MgGe2SnO5 (P3m1)

MgGe2SnO5 was built from ZnGe2SnO5 (P3m1; itself made from Ge2Sb2Te5 by substitution) by replacing Zn by Mg.

Method
We optimised the atoms and lattice with plane-wave rVV10 in our DFT code, keeping the symmetry.

Computing times, on virtual CPUs of a shared Intel Xeon (Granite Rapids) server
Method | k-points | One run
rVV10 (our DFT code) | 11×11×2 | 82 s on 1 CPU
r2SCAN+rVV10 (VASP) | 11×11×2 | not given
One run is the wall time to compute the 9-atom cell from scratch, at fixed geometry with those k-points, plus any analysis of its bands, orbitals and charges, which differs between methods.

A machine-learned potential finds that this structure, once disturbed, distorts and gains at least 142 meV per atom. The geometry comes from the rVV10 functional, which tends to make lattice constants too large, by up to about 3%.

Structure
The crystal is trigonal (P3m1). Its primitive cell in extended XYZ format, in Å:
9
Lattice="3.2533 0 0 -1.6267 2.8175 0 0 0 14.8003" pbc="T T T"
O 0 0 0.425
O 1.627 0.939 11.557
O 0 1.878 4.105
O 0 1.878 8.943
O 1.627 0.939 6.157
Mg 0 0 9.064
Ge 0 1.878 12.456
Ge 1.627 0.939 1.333
Sn 0 0 5.161

Properties
Method | Band gap (eV) | Formation energy (eV/atom) | Volume per atom (Å³)
rVV10 | 0.02 | −1.510 | 15.07